Relaxed structures: RbAu4In2

One point defect at a time was put into RbAu4In2: In vacancy; Au-on-In antisite; In-on-Au antisite. The perfect cell has 28 atoms. Its lattice was held, and the atoms relaxed.

RbAu4In2 (I4/mcm), relaxed in r2SCAN:
{"group": "I4/mcm", "cell": {"a": 8.992, "c": 8.262}, "sites": [["Au", "16l", 0.1529, 0.3471, 0.3344], ["In", "8h", 0.1394, 0.3606, 0], ["Rb", "4a", 0, 0, 0.25]]}

A neutral In vacancy in RbAu4In2 (I4/mcm), 28-atom cell, relaxed in r2SCAN:
{"group": "Amm2", "cell": {"a": 8.262, "b": 12.716, "c": 12.716}, "sites": [["Au", "4c", 0.1651, 0, 0.6535], ["Au", "4c", 0.1762, 0, 0.3497], ["Au", "4c", 0.3351, 0, 0.1549], ["Au", "4c", 0.3352, 0, 0.8465], ["Au", "8f", 0.1647, 0.153, 0.9957], ["Au", "8f", 0.3347, 0.1501, 0.5041], ["In", "2a", 0, 0, 0.1441], ["In", "2a", 0, 0, 0.8581], ["In", "2b", 0.5, 0, 0.6336], ["In", "4d", 0, 0.138, 0.4965], ["In", "4e", 0.5, 0.1391, 0.0021], ["Rb", "8f", 0.2601, 0.2473, 0.2504]]}

A neutral In vacancy in RbAu4In2 (I4/mcm), 28-atom cell, relaxed in PBEsol:
{"group": "Amm2", "cell": {"a": 8.264, "b": 12.493, "c": 12.493}, "sites": [["Au", "4c", 0.1647, 0, 0.6524], ["Au", "4c", 0.1763, 0, 0.3496], ["Au", "4c", 0.3349, 0, 0.8498], ["Au", "4c", 0.3354, 0, 0.1513], ["Au", "8f", 0.1649, 0.1523, 0.9968], ["Au", "8f", 0.3351, 0.146, 0.5025], ["In", "2a", 0, 0, 0.1462], ["In", "2a", 0, 0, 0.8566], ["In", "2b", 0.5, 0, 0.6406], ["In", "4d", 0, 0.1409, 0.4959], ["In", "4e", 0.5, 0.1447, 0.0022], ["Rb", "8f", 0.2591, 0.2475, 0.25]]}

A neutral Au-on-In antisite in RbAu4In2 (I4/mcm), 28-atom cell, relaxed in r2SCAN:
{"group": "Amm2", "cell": {"a": 8.262, "b": 12.716, "c": 12.716}, "sites": [["Au", "2b", 0.5, 0, 0.3515], ["Au", "4c", 0.1654, 0, 0.6544], ["Au", "4c", 0.1662, 0, 0.348], ["Au", "4c", 0.3341, 0, 0.1518], ["Au", "4c", 0.335, 0, 0.8484], ["Au", "8f", 0.1655, 0.1541, 0.9988], ["Au", "8f", 0.3343, 0.15, 0.5024], ["In", "2a", 0, 0, 0.1381], ["In", "2a", 0, 0, 0.8604], ["In", "2b", 0.5, 0, 0.6361], ["In", "4d", 0, 0.1392, 0.5002], ["In", "4e", 0.5, 0.1423, 0.9999], ["Rb", "8f", 0.2575, 0.2474, 0.2508]]}

A neutral Au-on-In antisite in RbAu4In2 (I4/mcm), 28-atom cell, relaxed in PBEsol:
{"group": "Amm2", "cell": {"a": 8.264, "b": 12.493, "c": 12.493}, "sites": [["Au", "2b", 0.5, 0, 0.3469], ["Au", "4c", 0.1651, 0, 0.6547], ["Au", "4c", 0.1664, 0, 0.3474], ["Au", "4c", 0.3344, 0, 0.1472], ["Au", "4c", 0.3348, 0, 0.8538], ["Au", "8f", 0.1659, 0.1545, 0.9993], ["Au", "8f", 0.3344, 0.1443, 0.5006], ["In", "2a", 0, 0, 0.1401], ["In", "2a", 0, 0, 0.8598], ["In", "2b", 0.5, 0, 0.6448], ["In", "4d", 0, 0.1413, 0.5], ["In", "4e", 0.5, 0.1496, 0.0003], ["Rb", "8f", 0.2562, 0.2476, 0.2505]]}

A neutral In-on-Au antisite in RbAu4In2 (I4/mcm), 28-atom cell, relaxed in r2SCAN:
28
Lattice="0 0 -8.2625 0 8.9915 0 8.9915 0 0" pbc="T T T"
In 7.763 3.264 -8.227
In 1.232 5.724 -8.227
In 5.767 7.72 -8.25
Au 7.619 5.869 -6.892
Au 5.712 1.494 -6.802
Au 1.409 3.087 -6.819
Au 3.002 7.775 -6.802
Rb 8.855 0.045 -6.366
Rb 4.451 4.632 -6.366
In 3.17 1.326 -5.607
Au 7.551 3.199 -5.475
Au 1.297 5.936 -5.475
Au 5.859 7.628 -5.504
In 1.157 3.339 -4.085
In 7.697 5.79 -4.116
In 5.894 1.24 -4.027
In 3.255 7.593 -4.027
Au 3.087 1.409 -2.949
Au 5.857 7.63 -2.756
Au 7.67 3.098 -2.723
Au 1.398 5.818 -2.723
Rb 4.546 4.417 -2.146
Rb 0.078 8.941 -2.146
Au 7.616 5.871 -1.37
Au 6.038 1.317 -1.257
Au 1.412 3.084 -1.303
Au 3.179 7.45 -1.257
In 3.31 1.186 -0.241

A neutral In-on-Au antisite in RbAu4In2 (I4/mcm), 28-atom cell, relaxed in PBEsol:
28
Lattice="0 0 -8.2637 0 8.8342 0 8.8342 0 0" pbc="T T T"
In 7.594 3.169 -8.237
In 1.248 5.657 -8.237
In 5.676 7.576 -8.248
Au 7.495 5.757 -6.884
Au 5.677 1.414 -6.848
Au 1.389 3.028 -6.84
Au 3.003 7.575 -6.848
Rb 8.744 0.007 -6.304
Rb 4.411 4.507 -6.304
In 3.155 1.262 -5.583
Au 7.497 3.141 -5.488
Au 1.276 5.754 -5.488
Au 5.728 7.523 -5.499
In 5.843 1.266 -4.069
In 1.193 3.224 -4.087
In 7.525 5.727 -4.114
In 3.151 7.408 -4.069
Au 3.087 1.33 -2.915
Au 5.724 7.527 -2.75
Au 7.529 3.117 -2.728
Au 1.3 5.722 -2.728
Rb 4.431 4.377 -2.09
Rb 0.04 8.82 -2.09
Au 7.484 5.767 -1.355
Au 5.835 1.318 -1.318
Au 1.354 3.063 -1.327
Au 3.099 7.416 -1.318
In 3.189 1.228 -0.191
